Relaxed structures: Ge

In pure Ge, one Ge atom in 48 was replaced by Br, Ru or Bi. All runs used one cell of 48 atoms, in which the atoms and the lattice relaxed.

Br substituting for Ge in Ge (P63/mmc), 1 in 48, relaxed in r2SCAN:
{"group": "R3", "cell": {"a": 13.962, "c": 19.889}, "sites": [["Br", "3a", 0, 0, 0.1462], ["Ge", "3a", 0, 0, 0.0075], ["Ge", "3a", 0, 0, 0.3519], ["Ge", "3a", 0, 0, 0.4776], ["Ge", "3a", 0, 0, 0.6881], ["Ge", "3a", 0, 0, 0.813], ["Ge", "9b", 0.0002, 0.1699, 0.3141], ["Ge", "9b", 0.0003, 0.6667, 0.313], ["Ge", "9b", 0.0004, 0.4998, 0.1459], ["Ge", "9b", 0.0005, 0.501, 0.688], ["Ge", "9b", 0.0009, 0.1657, 0.5208], ["Ge", "9b", 0.001, 0.6672, 0.5214], ["Ge", "9b", 0.0013, 0.5003, 0.3535], ["Ge", "9b", 0.0041, 0.5032, 0.4778], ["Ge", "9b", 0.1424, 0.4757, 0.8595], ["Ge", "9b", 0.1633, 0.4966, 0.645], ["Ge", "9b", 0.166, 0.0004, 0.6455], ["Ge", "9b", 0.1671, 0.0012, 0.8538], ["Ge", "9b", 0.1672, 0.8324, 0.3548], ["Ge", "9b", 0.1672, 0.8296, 0.1455]]}

Br substituting for Ge in Ge (P63/mmc), 1 in 48, relaxed in PBEsol:
{"group": "R3", "cell": {"a": 13.952, "c": 19.862}, "sites": [["Br", "3a", 0, 0, 0.8122], ["Ge", "3a", 0, 0, 0.0189], ["Ge", "3a", 0, 0, 0.1445], ["Ge", "3a", 0, 0, 0.3551], ["Ge", "3a", 0, 0, 0.4802], ["Ge", "3a", 0, 0, 0.6741], ["Ge", "9b", 0.0001, 0.501, 0.3545], ["Ge", "9b", 0.0003, 0.1694, 0.9808], ["Ge", "9b", 0.0005, 0.6667, 0.9797], ["Ge", "9b", 0.0006, 0.4996, 0.8125], ["Ge", "9b", 0.0006, 0.1658, 0.1876], ["Ge", "9b", 0.0014, 0.6676, 0.188], ["Ge", "9b", 0.0017, 0.5006, 0.0201], ["Ge", "9b", 0.0042, 0.5035, 0.1445], ["Ge", "9b", 0.1437, 0.477, 0.5257], ["Ge", "9b", 0.1629, 0.4961, 0.3119], ["Ge", "9b", 0.166, 0.0005, 0.3123], ["Ge", "9b", 0.1669, 0.8292, 0.812], ["Ge", "9b", 0.1671, 0.4993, 0.1873], ["Ge", "9b", 0.1672, 0.8324, 0.0214]]}

Ru substituting for Ge in Ge (P63/mmc), 1 in 48, relaxed in r2SCAN:
{"group": "R3", "cell": {"a": 13.82, "c": 19.785}, "sites": [["Ge", "3a", 0, 0, 0.0272], ["Ge", "3a", 0, 0, 0.3541], ["Ge", "3a", 0, 0, 0.4784], ["Ge", "3a", 0, 0, 0.6876], ["Ge", "3a", 0, 0, 0.8122], ["Ge", "9b", 0, 0.1668, 0.6455], ["Ge", "9b", 0.0001, 0.6664, 0.3122], ["Ge", "9b", 0.0001, 0.6663, 0.1875], ["Ge", "9b", 0.0001, 0.5001, 0.0206], ["Ge", "9b", 0.0001, 0.1624, 0.1863], ["Ge", "9b", 0.0003, 0.5, 0.3546], ["Ge", "9b", 0.0008, 0.5009, 0.8118], ["Ge", "9b", 0.1656, 0.0002, 0.98], ["Ge", "9b", 0.1665, 0.3334, 0.4787], ["Ge", "9b", 0.1665, 0.4997, 0.1876], ["Ge", "9b", 0.1666, 0.8328, 0.8124], ["Ge", "9b", 0.1666, 0, 0.855], ["Ge", "9b", 0.1666, 0, 0.3114], ["Ge", "9b", 0.1667, 0.8331, 0.0206], ["Ru", "3a", 0, 0, 0.1478]]}

Ru substituting for Ge in Ge (P63/mmc), 1 in 48, relaxed in PBEsol:
{"group": "R3", "cell": {"a": 13.813, "c": 19.764}, "sites": [["Ge", "3a", 0, 0, 0.0205], ["Ge", "3a", 0, 0, 0.1449], ["Ge", "3a", 0, 0, 0.3543], ["Ge", "3a", 0, 0, 0.4789], ["Ge", "3a", 0, 0, 0.695], ["Ge", "9b", 0, 0.6663, 0.979], ["Ge", "9b", 0, 0.1668, 0.3122], ["Ge", "9b", 0.0001, 0.6664, 0.8542], ["Ge", "9b", 0.0002, 0.5001, 0.6872], ["Ge", "9b", 0.0002, 0.1617, 0.8525], ["Ge", "9b", 0.0003, 0.5, 0.0214], ["Ge", "9b", 0.0008, 0.5009, 0.4785], ["Ge", "9b", 0.1653, 0.0003, 0.6469], ["Ge", "9b", 0.1665, 0.3334, 0.1453], ["Ge", "9b", 0.1665, 0.4998, 0.8543], ["Ge", "9b", 0.1666, 0.8328, 0.4792], ["Ge", "9b", 0.1667, 0, 0.9777], ["Ge", "9b", 0.1667, 0.0002, 0.5218], ["Ge", "9b", 0.1667, 0.8332, 0.6872], ["Ru", "3a", 0, 0, 0.8148]]}

Bi substituting for Ge in Ge (P63/mmc), 1 in 48, relaxed in r2SCAN:
{"group": "R3", "cell": {"a": 13.958, "c": 19.884}, "sites": [["Bi", "3a", 0, 0, 0.1466], ["Ge", "3a", 0, 0, 0.0096], ["Ge", "3a", 0, 0, 0.3528], ["Ge", "3a", 0, 0, 0.4785], ["Ge", "3a", 0, 0, 0.6876], ["Ge", "3a", 0, 0, 0.8127], ["Ge", "9b", 0.0001, 0.1697, 0.9773], ["Ge", "9b", 0.0001, 0.6672, 0.8547], ["Ge", "9b", 0.0002, 0.5003, 0.1459], ["Ge", "9b", 0.0002, 0.6667, 0.9796], ["Ge", "9b", 0.0004, 0.5002, 0.3534], ["Ge", "9b", 0.0009, 0.5009, 0.6883], ["Ge", "9b", 0.0015, 0.1662, 0.5207], ["Ge", "9b", 0.0041, 0.5026, 0.4781], ["Ge", "9b", 0.1495, 0.4826, 0.8583], ["Ge", "9b", 0.1643, 0.4976, 0.9816], ["Ge", "9b", 0.1664, 0, 0.6455], ["Ge", "9b", 0.1671, 0.8325, 0.3547], ["Ge", "9b", 0.1672, 0.0014, 0.8531], ["Ge", "9b", 0.168, 0.8304, 0.1462]]}

Bi substituting for Ge in Ge (P63/mmc), 1 in 48, relaxed in PBEsol:
{"group": "R3", "cell": {"a": 13.951, "c": 19.855}, "sites": [["Bi", "3a", 0, 0, 0.8133], ["Ge", "3a", 0, 0, 0.0195], ["Ge", "3a", 0, 0, 0.1452], ["Ge", "3a", 0, 0, 0.3543], ["Ge", "3a", 0, 0, 0.4796], ["Ge", "3a", 0, 0, 0.676], ["Ge", "9b", 0, 0.667, 0.9796], ["Ge", "9b", 0.0001, 0.6673, 0.5213], ["Ge", "9b", 0.0001, 0.17, 0.644], ["Ge", "9b", 0.0002, 0.5003, 0.8126], ["Ge", "9b", 0.0005, 0.5002, 0.0199], ["Ge", "9b", 0.0009, 0.501, 0.355], ["Ge", "9b", 0.0015, 0.1663, 0.1874], ["Ge", "9b", 0.0041, 0.5028, 0.1446], ["Ge", "9b", 0.1494, 0.4825, 0.525], ["Ge", "9b", 0.1644, 0.4977, 0.6485], ["Ge", "9b", 0.1664, 0, 0.3122], ["Ge", "9b", 0.1671, 0.8325, 0.0213], ["Ge", "9b", 0.1673, 0.0013, 0.5197], ["Ge", "9b", 0.1678, 0.8302, 0.8128]]}
